Computed properties of Ag2LuBiTe4 (P2/m)

Ag2LuBiTe4 was built from Li2YBiTe4 (P2/m) by replacing Y by Lu, then replacing Li by Ag.

How was it computed?
r2SCAN: meta-GGA DFT (our DFT code), gave the structure
HSE06: hybrid DFT (our DFT code), at the r2SCAN geometry
PBEsol: plane-wave DFT (our DFT code), relaxed for itself
CAM-B3LYP+SOC: hybrid DFT (our DFT code), at the r2SCAN geometry

Computing times, on virtual CPUs of a shared AMD EPYC server
Method | k-points | One run
r2SCAN (our DFT code) | 4×6×4 | 74 s on 1 CPU
r2SCAN (VASP) | 4×6×4 | not given
PBEsol (our DFT code) | 4×6×4 | 39 s on 1 CPU
MS2 (GPAW) | 4×6×4 | not given
HSE06 (our DFT code) | 2×4×2 | 73 s on 1 CPU
CAM-B3LYP+SOC (our DFT code) | 2×4×2 | 6.7 min on 4 CPUs
One run is the wall time to compute the 8-atom cell from scratch, at fixed geometry with those k-points, plus any analysis of its bands, orbitals and charges, which differs between methods.

CAM-B3LYP is a long-range-corrected hybrid that was made for molecules, and leaves out a solid's screening. CAM-B3LYP typically makes a semiconductor's gap 2.5 eV too wide.

Where are the atoms?
The crystal is monoclinic, P2/m (No. 10), with a = 7.446 Å, b = 4.368 Å, c = 7.587 Å, β = 109.6°. Its sites are Ag 1a (0, 0, 0), 1f (0, 1/2, 1/2); Lu 1e (1/2, 1/2, 0); Te 2m (0.752, 0, 0.243), 2n (0.240, 1/2, 0.239); Bi 1g (1/2, 0, 1/2). Lu has 6 Te at 3.06 to 3.07 Å; Ag has 6 Te at 3.01 to 3.09 Å; Bi has 6 Te at 3.13 to 3.14 Å.

What does the calculation predict?
Band gap (eV): r2SCAN gives 0.00, HSE06 gives 0.25, PBEsol gives 0.00, CAM-B3LYP+SOC gives 2.09
Formation energy (eV/atom): r2SCAN gives −0.559, PBEsol gives −0.429
Volume per atom (Å³): r2SCAN gives 29.05, PBEsol gives 27.60
Bulk modulus (GPa): PBEsol gives 59
Shear modulus (GPa): PBEsol gives 20
Debye temperature from elasticity (K): PBEsol gives 172

It has no band gap in r2SCAN. The hybrid CAM-B3LYP in the program VASP has no result, as it ends with partly filled bands, in which exact exchange at long range can trap a run.

What is known of its stability?
At 0 K, PBEsol finds a vibration that is very soft or unstable.